Relaxed structures: HfC

In HfC, one Hf atom in 16 was replaced by Ni or Ir. All runs used one cell of 32 atoms, in which the atoms and the lattice relaxed.

Ni substituting for Hf in HfC (Fm-3m), 1 in 16, relaxed in r2SCAN:
{"group": "Im-3m", "cell": {"a": 9.24}, "sites": [["C", "8c", 0.25, 0.25, 0.25], ["C", "12d", 0, 0.25, 0.5], ["C", "12e", 0, 0, 0.2491], ["Hf", "6b", 0, 0, 0.5], ["Hf", "24h", 0, 0.2485, 0.2485], ["Ni", "2a", 0, 0, 0]]}

Ni substituting for Hf in HfC (Fm-3m), 1 in 16, relaxed in PBEsol:
{"group": "Im-3m", "cell": {"a": 9.172}, "sites": [["C", "8c", 0.25, 0.25, 0.25], ["C", "12d", 0, 0.25, 0.5], ["C", "12e", 0, 0, 0.2485], ["Hf", "6b", 0, 0, 0.5], ["Hf", "24h", 0, 0.2486, 0.2486], ["Ni", "2a", 0, 0, 0]]}

Ni substituting for Hf in HfC (Fm-3m), 1 in 16, relaxed in HSE06:
{"group": "Im-3m", "cell": {"a": 9.237}, "sites": [["C", "8c", 0.25, 0.25, 0.25], ["C", "12d", 0, 0.25, 0.5], ["C", "12e", 0, 0, 0.2468], ["Hf", "6b", 0, 0, 0.5], ["Hf", "24h", 0, 0.2486, 0.2486], ["Ni", "2a", 0, 0, 0]]}

Ir substituting for Hf in HfC (Fm-3m), 1 in 16, relaxed in r2SCAN:
{"group": "Im-3m", "cell": {"a": 9.243}, "sites": [["C", "8c", 0.25, 0.25, 0.25], ["C", "12d", 0, 0.25, 0.5], ["C", "12e", 0, 0, 0.2505], ["Hf", "6b", 0, 0, 0.5], ["Hf", "24h", 0, 0.2485, 0.2485], ["Ir", "2a", 0, 0, 0]]}

Ir substituting for Hf in HfC (Fm-3m), 1 in 16, relaxed in PBEsol:
{"group": "Im-3m", "cell": {"a": 9.176}, "sites": [["C", "8c", 0.25, 0.25, 0.25], ["C", "12d", 0, 0.25, 0.5], ["C", "12e", 0, 0, 0.2493], ["Hf", "6b", 0, 0, 0.5], ["Hf", "24h", 0, 0.2486, 0.2486], ["Ir", "2a", 0, 0, 0]]}

Ir substituting for Hf in HfC (Fm-3m), 1 in 16, relaxed in HSE06:
{"group": "Im-3m", "cell": {"a": 9.241}, "sites": [["C", "8c", 0.25, 0.25, 0.25], ["C", "12d", 0, 0.25, 0.5], ["C", "12e", 0, 0, 0.2504], ["Hf", "6b", 0, 0, 0.5], ["Hf", "24h", 0, 0.2483, 0.2483], ["Ir", "2a", 0, 0, 0]]}
